Relaxed structures from a DFT study of interstitial Na in Sb2Te3 (R-3m)

They can include metastable forms and reference structures, such as a clean host or a free molecule. Learned potentials proposed many of the starting structures, and made any amorphous part.

A periodic cell (NaSb20Te30, charge +1), relaxed in r2SCAN+rVV10:
51
Lattice="10.7161 -3.7122 0 -4.2864 2.4748 -10.3073 0 14.8487 0" pbc="T T T"
Te -2.112 13.629 -10.306
Te 2.153 13.671 -10.304
Sb 6.473 8.654 -8.517
Sb 4.265 4.923 -8.364
Sb -2.162 8.586 -8.356
Sb 2.109 8.688 -8.384
Sb 0.057 12.41 -8.357
Sb 4.279 12.417 -8.369
Sb -2.092 16.138 -8.37
Sb 6.413 1.242 -8.317
Sb 2.147 1.291 -8.281
Sb -0.009 4.985 -8.317
Te 4.185 7.398 -6.724
Te -2.079 11.091 -6.747
Te 2.146 11.159 -6.65
Te 6.439 11.245 -6.729
Te 4.262 0.038 -6.612
Te 6.394 3.743 -6.624
Te -2.155 3.76 -6.621
Te 2.116 3.768 -6.599
Te -0.026 7.468 -6.631
Te -0.004 14.881 -6.626
Na 6.43 8.685 -5.166
Te 6.466 -1.232 -3.701
Te 0.024 2.454 -3.727
Te 4.301 2.466 -3.707
Te 8.603 2.469 -3.718
Te 2.149 6.193 -3.701
Te -0.001 9.914 -3.685
Te 2.175 13.604 -3.696
Te 6.423 6.118 -3.603
Te 4.226 9.982 -3.575
Te 8.677 9.963 -3.6
Sb 8.592 -2.408 -1.953
Sb 2.152 1.242 -2.007
Sb 6.444 1.273 -2.01
Sb -0.003 4.931 -2.045
Sb 4.234 4.937 -1.953
Sb 8.581 4.941 -1.962
Sb 2.08 8.665 -1.972
Sb 4.309 12.494 -1.963
Sb 0.038 12.385 -1.946
Sb 6.388 8.709 -1.818
Te 0.014 0.018 0.001
Te 8.574 0.018 -0.01
Te 4.312 0.062 -0.004
Te 2.12 3.688 -0.014
Te 6.421 3.731 -0.023
Te -0.008 7.4 -0.02
Te 4.257 7.445 -0.02
Te 8.578 7.44 -0.011

A periodic cell (NaSb38Te57, charge +1), relaxed in r2SCAN+rVV10:
96
Lattice="-4.2864 9.8991 -10.3073 -15.0026 3.7122 0 -4.2864 12.3739 10.3073" pbc="T T T"
Te -19.283 13.613 -10.286
Sb -17.143 12.362 -8.323
Sb -12.865 12.372 -8.315
Sb -8.573 12.398 -8.282
Te -4.278 7.419 -6.607
Te -14.997 11.134 -6.612
Te -10.72 11.149 -6.601
Te -6.424 11.152 -6.606
Te -17.146 14.844 -6.636
Te -12.867 14.857 -6.635
Te -8.582 14.861 -6.617
Te -10.721 6.171 -3.699
Te -6.427 6.177 -3.702
Te -17.151 9.904 -3.694
Te -12.867 9.908 -3.699
Te -8.576 9.901 -3.71
Te -4.285 9.908 -3.711
Te -15.017 13.626 -3.698
Te -10.71 13.624 -3.687
Te -6.424 13.624 -3.705
Te -17.139 17.339 -3.697
Te -8.563 17.325 -3.662
Te -12.852 17.238 -3.582
Sb -12.858 4.943 -1.981
Sb -8.572 4.923 -2.024
Sb -4.283 4.956 -1.99
Sb -15.003 8.675 -1.985
Sb -10.727 8.661 -2.019
Sb -6.427 8.661 -2.017
Sb -17.165 12.38 -1.998
Sb -12.883 12.402 -2.021
Sb -8.567 12.378 -2.016
Sb -19.271 16.106 -2.028
Sb -15.041 16.082 -1.955
Sb -6.421 16.088 -1.981
Sb -10.668 16.069 -1.931
Sb -17.181 19.793 -1.935
Sb -8.52 19.782 -1.927
Sb -12.855 19.801 -1.778
Te -10.712 3.683 -0.013
Te -6.43 3.712 0.001
Te -2.147 3.742 0.015
Te -12.864 7.425 -0.02
Te -8.574 7.416 -0.027
Te -4.295 7.433 -0.017
Te -10.727 11.145 -0.03
Te -6.418 11.141 -0.021
Te -15.029 11.162 -0.019
Te -8.549 14.839 0.006
Te -17.156 14.86 -0.004
Te -12.879 14.861 -0.008
Te -19.279 18.552 0.008
Te -15.015 18.559 0.023
Te -10.707 18.557 0.03
Te -21.406 22.252 0.02
Te -17.14 22.268 0.019
Te -12.858 22.284 0.026
Sb -8.58 9.897 1.775
Sb -10.728 6.134 1.931
Sb -6.44 6.152 1.942
Sb -12.913 9.916 1.925
Sb -4.253 9.906 1.938
Sb -10.761 13.633 1.933
Sb -15.005 6.193 1.979
Sb -17.156 9.922 1.982
Sb -15.005 13.614 1.983
Sb -6.391 13.616 1.96
Sb -17.16 17.307 2.03
Sb -12.863 17.323 2.017
Sb -8.548 17.299 2.019
Sb -19.269 21.032 2
Sb -15.006 21.042 2.019
Sb -10.703 21.04 2.02
Te -10.806 8.618 3.567
Te -6.354 8.614 3.586
Te -8.582 12.466 3.585
Te -15.014 8.682 3.67
Te -17.146 12.386 3.685
Te -12.864 12.374 3.662
Te -19.294 16.072 3.699
Te -15.006 16.077 3.707
Te -10.719 16.078 3.688
Te -6.416 16.075 3.699
Te -17.146 19.793 3.714
Te -12.856 19.8 3.711
Na -8.581 9.905 5.154
Te -15 11.13 6.621
Te -17.133 14.829 6.635
Te -12.848 14.837 6.618
Te -8.565 14.844 6.637
Te -19.287 18.566 6.635
Te -10.796 11.185 6.724
Te -6.343 11.18 6.74
Sb -14.992 13.591 8.324
Sb -10.704 13.648 8.369
Sb -6.418 13.666 8.376

A periodic cell (NaSb20Te30, charge +1), relaxed in HSE06:
51
Lattice="10.7161 -3.7122 0 -4.2864 2.4748 -10.3073 0 14.8487 0" pbc="T T T"
Te -4.275 2.494 -10.306
Te -2.118 13.624 -10.301
Sb 6.476 8.655 -8.537
Sb 4.267 4.917 -8.374
Sb -2.164 8.581 -8.364
Sb 2.107 8.686 -8.389
Sb 0.066 12.412 -8.362
Sb 4.276 12.416 -8.372
Sb -2.086 16.139 -8.38
Sb 6.418 1.237 -8.33
Sb 2.15 1.286 -8.296
Sb -0.01 4.977 -8.33
Te 4.188 7.397 -6.782
Te -2.081 11.099 -6.801
Te 6.439 11.243 -6.78
Te 4.262 0.043 -6.657
Te 6.397 3.736 -6.673
Te -2.154 3.758 -6.659
Te -0.03 7.46 -6.679
Te 2.139 11.158 -6.69
Te 0.002 14.888 -6.668
Te 2.119 3.757 -6.647
Na 6.43 8.682 -5.167
Te 6.465 -1.224 -3.65
Te 0.027 2.466 -3.676
Te 4.299 2.468 -3.665
Te 8.598 2.469 -3.672
Te 2.142 6.183 -3.657
Te 0.011 9.912 -3.636
Te 2.177 13.616 -3.646
Te 6.423 6.119 -3.547
Te 4.231 9.972 -3.523
Te 8.669 9.964 -3.545
Sb 2.154 1.25 -1.995
Sb 6.441 1.278 -1.998
Sb -0.009 4.939 -2.032
Sb 8.583 4.945 -1.959
Sb 2.079 8.659 -1.966
Sb 4.309 12.497 -1.961
Sb 8.593 -2.402 -1.946
Sb 4.23 4.937 -1.945
Sb 0.036 12.389 -1.942
Sb 6.382 8.707 -1.798
Te 8.574 0.019 -0.009
Te 4.313 0.06 -0.008
Te 2.121 3.69 -0.014
Te 6.422 3.73 -0.023
Te 10.704 3.702 -0.013
Te 4.262 7.448 -0.025
Te 8.575 7.441 -0.011
Te 6.442 11.185 -0.008

A periodic cell (NaSb20Te30, net moment 1 μB), relaxed in HSE06:
51
Lattice="10.7161 -3.7122 0 -4.2864 2.4748 -10.3073 0 14.8487 0" pbc="T T T"
Te -4.272 2.497 -10.306
Te -2.114 13.628 -10.305
Sb 6.472 8.66 -8.534
Sb 4.27 4.922 -8.38
Sb -2.163 8.585 -8.377
Sb 2.111 8.688 -8.397
Sb 0.059 12.411 -8.365
Sb 4.278 12.415 -8.38
Sb -2.085 16.135 -8.384
Sb 6.418 1.235 -8.331
Sb 2.152 1.286 -8.303
Sb -0.002 4.981 -8.326
Te 4.19 7.402 -6.778
Te -2.085 11.093 -6.8
Te 6.436 11.234 -6.782
Te 4.255 0.034 -6.662
Te 6.394 3.737 -6.677
Te -2.156 3.757 -6.667
Te 2.119 3.764 -6.651
Te -0.03 7.47 -6.683
Te 2.143 11.156 -6.696
Te 0 14.885 -6.674
Na 6.43 8.679 -5.167
Te 0.025 2.46 -3.674
Te 4.302 2.468 -3.661
Te 8.606 2.477 -3.668
Te 2.145 6.189 -3.654
Te 6.468 -1.226 -3.648
Te 0.004 9.916 -3.633
Te 2.177 13.606 -3.644
Te 6.426 6.127 -3.547
Te 4.234 9.981 -3.526
Te 8.668 9.959 -3.549
Sb 2.146 1.246 -1.999
Sb 6.442 1.279 -1.997
Sb -0.009 4.937 -2.023
Sb 8.583 4.945 -1.95
Sb 2.084 8.66 -1.961
Sb 8.59 -2.408 -1.941
Sb 4.228 4.938 -1.941
Sb 0.035 12.387 -1.934
Sb 4.307 12.492 -1.948
Sb 6.387 8.704 -1.798
Te 8.574 0.019 -0.01
Te 4.312 0.068 -0.004
Te 2.12 3.683 -0.014
Te 6.419 3.728 -0.021
Te -0.007 7.4 -0.019
Te 4.257 7.445 -0.019
Te 8.576 7.442 -0.011
Te 6.438 11.199 0.001

A periodic cell (NaSb20Te30, charge +1), relaxed in DD-RSH-CAM:
51
Lattice="10.7161 -3.7122 0 -4.2864 2.4748 -10.3073 0 14.8487 0" pbc="T T T"
Te -4.275 2.494 -10.306
Te -2.114 13.625 -10.301
Sb 6.473 8.658 -8.523
Sb 4.267 4.916 -8.368
Sb -2.164 8.581 -8.36
Sb 2.104 8.69 -8.385
Sb 0.066 12.414 -8.357
Sb 4.273 12.418 -8.366
Sb -2.084 16.141 -8.373
Sb 6.417 1.239 -8.321
Sb 2.15 1.287 -8.288
Sb -0.009 4.979 -8.322
Te 4.181 7.395 -6.757
Te -2.077 11.095 -6.777
Te 6.438 11.25 -6.754
Te 2.138 11.158 -6.661
Te 4.261 0.044 -6.626
Te 6.394 3.738 -6.642
Te -2.156 3.76 -6.628
Te 2.117 3.761 -6.614
Te -0.031 7.462 -6.648
Te -0.001 14.889 -6.636
Na 6.43 8.682 -5.167
Te 6.468 -1.226 -3.682
Te 0.029 2.462 -3.709
Te 4.301 2.466 -3.696
Te 8.599 2.467 -3.703
Te 2.146 6.182 -3.688
Te 0.012 9.912 -3.666
Te 2.177 13.613 -3.677
Te 6.424 6.111 -3.574
Te 8.676 9.966 -3.57
Te 4.226 9.977 -3.548
Sb 8.593 -2.4 -1.952
Sb 2.153 1.248 -2.003
Sb 6.441 1.276 -2.007
Sb -0.008 4.937 -2.04
Sb 4.229 4.936 -1.951
Sb 8.587 4.942 -1.964
Sb 2.079 8.657 -1.971
Sb 4.309 12.496 -1.965
Sb 0.039 12.386 -1.946
Sb 6.385 8.704 -1.811
Te 8.574 0.019 -0.009
Te 4.315 0.063 -0.007
Te 2.119 3.688 -0.015
Te 6.423 3.73 -0.024
Te 10.705 3.698 -0.013
Te 4.258 7.447 -0.024
Te 8.575 7.442 -0.011
Te 6.442 11.188 -0.008

A periodic cell (NaSb20Te30, net moment 1 μB), relaxed in DD-RSH-CAM:
51
Lattice="10.7161 -3.7122 0 -4.2864 2.4748 -10.3073 0 14.8487 0" pbc="T T T"
Te -4.273 2.496 -10.305
Te -2.11 13.628 -10.305
Sb 6.469 8.661 -8.52
Sb 4.269 4.92 -8.374
Sb -2.164 8.584 -8.372
Sb 2.107 8.691 -8.392
Sb 0.059 12.413 -8.359
Sb 4.274 12.417 -8.374
Sb -2.084 16.137 -8.378
Sb 6.417 1.236 -8.322
Sb 2.151 1.287 -8.295
Sb -0.002 4.983 -8.318
Te 4.183 7.398 -6.754
Te -2.081 11.087 -6.777
Te 6.434 11.241 -6.757
Te -0.031 7.472 -6.652
Te 2.141 11.155 -6.667
Te 4.254 0.034 -6.631
Te 6.391 3.738 -6.646
Te -2.157 3.757 -6.636
Te 2.117 3.766 -6.618
Te -0.004 14.884 -6.642
Na 6.43 8.679 -5.166
Te 6.471 -1.227 -3.679
Te 0.027 2.458 -3.706
Te 4.303 2.468 -3.692
Te 8.608 2.476 -3.699
Te 2.148 6.189 -3.685
Te 0.006 9.917 -3.662
Te 2.178 13.605 -3.674
Te 6.427 6.12 -3.572
Te 8.675 9.963 -3.573
Te 4.229 9.987 -3.549
Sb 2.146 1.244 -2.007
Sb 6.443 1.277 -2.006
Sb -0.007 4.937 -2.031
Sb 8.587 4.943 -1.956
Sb 2.084 8.658 -1.967
Sb 4.308 12.493 -1.952
Sb 8.591 -2.407 -1.947
Sb 4.227 4.937 -1.948
Sb 0.039 12.384 -1.939
Sb 6.39 8.702 -1.812
Te 8.574 0.019 -0.01
Te 4.313 0.07 -0.003
Te 2.119 3.681 -0.015
Te 6.419 3.728 -0.022
Te -0.006 7.397 -0.019
Te 4.254 7.445 -0.02
Te 8.576 7.443 -0.011
Te 6.437 11.201 0.001
